Relaxed structures: Te

Hydrostatic pressure was applied to Te. The atoms and the lattice relaxed at each pressure.

Te (R-3), relaxed in r2SCANh (our DFT code):
{"group": "R-3", "cell": {"a": 12.487, "c": 5.09}, "sites": [["Te", "18f", 0.0402, 0.8272, 0.1296]]}

Te (R-3), relaxed in WC (SIESTA) (doubtful: it relaxed to a cell whose proportions differ from the given one's by over 8%):
{"group": "R-3", "cell": {"a": 12.158, "c": 4.781}, "sites": [["Te", "18f", 0.0364, 0.8119, 0.163]]}

Te (R-3), at 0.5 GPa, relaxed in r2SCANh (our DFT code):
{"group": "R-3", "cell": {"a": 12.4, "c": 4.907}, "sites": [["Te", "18f", 0.0393, 0.8252, 0.1365]]}

Te (R-3), at 0.5 GPa, relaxed in WC (SIESTA):
{"group": "R-3", "cell": {"a": 12.16, "c": 4.676}, "sites": [["Te", "18f", 0.0356, 0.8122, 0.1667]]}

Te (R-3), at 1 GPa, relaxed in r2SCANh (our DFT code):
{"group": "R-3", "cell": {"a": 12.326, "c": 4.789}, "sites": [["Te", "18f", 0.0387, 0.8236, 0.1416]]}

Te (R-3), at 1 GPa, relaxed in WC (SIESTA):
{"group": "R-3", "cell": {"a": 12.146, "c": 4.605}, "sites": [["Te", "18f", 0.035, 0.8125, 0.1698]]}

Te (R-3), at 1.5 GPa, relaxed in HSE06 (our DFT code):
{"group": "R-3", "cell": {"a": 12.191, "c": 4.691}, "sites": [["Te", "18f", 0.039, 0.8218, 0.1464]]}

Te (R-3), at 1.5 GPa, relaxed in PBEsol (Quantum ESPRESSO):
{"group": "R-3", "cell": {"a": 12.02, "c": 4.475}, "sites": [["Te", "18f", 0.0353, 0.8126, 0.1708]]}

Te (R-3), at 1.5 GPa, relaxed in r2SCAN (our DFT code):
{"group": "R-3", "cell": {"a": 12.18, "c": 4.739}, "sites": [["Te", "18f", 0.0374, 0.8183, 0.151]]}

Te (R-3), at 1.5 GPa, relaxed in LDA (VASP):
{"group": "R-3", "cell": {"a": 12.008, "c": 4.412}, "sites": [["Te", "18f", 0.0354, 0.8137, 0.1715]]}

Te (R-3), at 1.5 GPa, relaxed in r2SCANh (our DFT code):
{"group": "R-3", "cell": {"a": 12.269, "c": 4.706}, "sites": [["Te", "18f", 0.0382, 0.8225, 0.1457]]}

Te (R-3), at 1.5 GPa, relaxed in WC (SIESTA):
{"group": "R-3", "cell": {"a": 12.136, "c": 4.54}, "sites": [["Te", "18f", 0.0345, 0.8126, 0.1726]]}
